Relaxed structures: La2Ru3Pt3B4

Biaxial strain was applied to La2Ru3Pt3B4 in the (10-10) plane. Positive strain is tensile. The atoms and the rest of the lattice relaxed, so that the only stress is the imposed one.

La2Ru3Pt3B4 (P6/mmm), -1% biaxial strain in the (10-10) plane, relaxed in PBEsol (Quantum ESPRESSO):
{"group": "Cmmm", "cell": {"a": 5.636, "b": 9.968, "c": 5.821}, "sites": [["B", "8n", 0, 0.3346, 0.2597], ["La", "4k", 0, 0, 0.258], ["Pt", "2b", 0, 0.5, 0], ["Pt", "4e", 0.25, 0.25, 0], ["Ru", "2c", 0, 0.5, 0.5], ["Ru", "4f", 0.25, 0.25, 0.5]]}

La2Ru3Pt3B4 (P6/mmm), -2% biaxial strain in the (10-10) plane, relaxed in PBEsol (Quantum ESPRESSO):
{"group": "Cmmm", "cell": {"a": 5.579, "b": 10.072, "c": 5.762}, "sites": [["B", "8n", 0, 0.3358, 0.2594], ["La", "4k", 0, 0, 0.2573], ["Pt", "2b", 0, 0.5, 0], ["Pt", "4e", 0.25, 0.25, 0], ["Ru", "2c", 0, 0.5, 0.5], ["Ru", "4f", 0.25, 0.25, 0.5]]}

La2Ru3Pt3B4 (P6/mmm), -3% biaxial strain in the (10-10) plane, relaxed in PBEsol (Quantum ESPRESSO):
{"group": "Cmmm", "cell": {"a": 5.522, "b": 10.175, "c": 5.703}, "sites": [["B", "8n", 0, 0.3369, 0.2592], ["La", "4k", 0, 0, 0.2567], ["Pt", "2b", 0, 0.5, 0], ["Pt", "4e", 0.25, 0.25, 0], ["Ru", "2c", 0, 0.5, 0.5], ["Ru", "4f", 0.25, 0.25, 0.5]]}

La2Ru3Pt3B4 (P6/mmm), -3% biaxial strain in the (10-10) plane, other dimensions held, relaxed in PBEsol (Quantum ESPRESSO):
{"group": "Cmmm", "cell": {"a": 5.522, "b": 9.86, "c": 5.703}, "sites": [["B", "8n", 0, 0.3353, 0.2594], ["La", "4k", 0, 0, 0.2575], ["Pt", "2b", 0, 0.5, 0], ["Pt", "4e", 0.25, 0.25, 0], ["Ru", "2c", 0, 0.5, 0.5], ["Ru", "4f", 0.25, 0.25, 0.5]]}
